Crystal record: Ti6CuTe2 (P-62m)

The starting structure is a calculated one from the Open Quantum Materials Database.

Method
r2SCAN: meta-GGA DFT (our DFT code), gave the structure
HSE06: hybrid DFT (our DFT code), relaxed for itself
PBEsol: plane-wave DFT (our DFT code), relaxed for itself
HSEsol+SOC: hybrid DFT (our DFT code), at the r2SCAN geometry

Computing times, on virtual CPUs of a shared AMD EPYC server
Method | k-points | One run
r2SCAN (our DFT code) | 5×5×9 | 64 s on 1 CPU
r2SCAN (VASP) | 5×5×9 | not given
PBEsol (our DFT code) | 5×5×9 | 44 s on 1 CPU
r2SCAN+SOC (our DFT code) | 5×5×9 | 2.8 min on 1 CPU
HSEsol+SOC (our DFT code) | 5×5×9 | 4.5 min on 16 CPUs
HSE06 (our DFT code) | 5×5×9 | 93 s on 6 CPUs
PBEsol+DMFT (w2dynamics) | 12×6×6 | not given
One run is the wall time to compute the 9-atom cell from scratch, at fixed geometry with those k-points, plus any analysis of its bands, orbitals and charges, which differs between methods. DMFT's k-points and times are for primitive cells, which can have fewer atoms, and one run covers its bands and all the iterations of its loop.

HSE06 tends to make a metal's bands too wide and its moments too large, so a GGA is often nearer to measurement. HSEsol+SOC tends to make a metal's bands too wide and its moments too large, so a GGA is often nearer to measurement. HSEsol is HSE06's screened hybrid on PBEsol in place of PBE. The density of states is a broadened average over interpolated bands, and can be 20% or more from the value at the Fermi level itself.

Structure
{"space_group": "P-62m (No. 189)", "abc_angstrom": [7.11, 7.11, 3.621], "angles": [90, 90, 120], "sites": [["Ti", "3f", 0, 0.3986, 0], ["Ti", "3g", 0, 0.7634, 0.5], ["Cu", "1a", 0, 0, 0], ["Te", "2d", 0.3333, 0.6667, 0.5]]}

Properties
Method | Formation energy (eV/atom) | Volume per atom (Å³) | Density of states within 0.4 eV of E_F (states/eV per atom)
r2SCAN | −0.417 | 17.61 | 0.76
HSE06 | −0.405 | 17.36 | 0.44
PBEsol | −0.413 | 17.13 | 0.88
HSEsol+SOC | n/a | n/a | 0.46

It has no band gap in r2SCAN, and the states at the Fermi level are mainly Ti d. It has none in HSEsol+SOC or HSE06 either. Dynamical mean-field theory (PBEsol+DMFT in w2dynamics; U = 9.4 eV and J = 0.98 eV on Cu d; U = 3.7 eV and J = 0.57 eV on Ti d; a static U of 2 eV on Te p) describes the paramagnet at 600 K. Such results depend on U and J, and some true Mott insulators stay metals. The paramagnet is a Fermi liquid. It has a mass enhancement of 1.2 and no large unscreened d moment.

Stability
At 0 K, the machine-learned potential SevenNet-0 finds no imaginary vibration in a supercell of 18 atoms.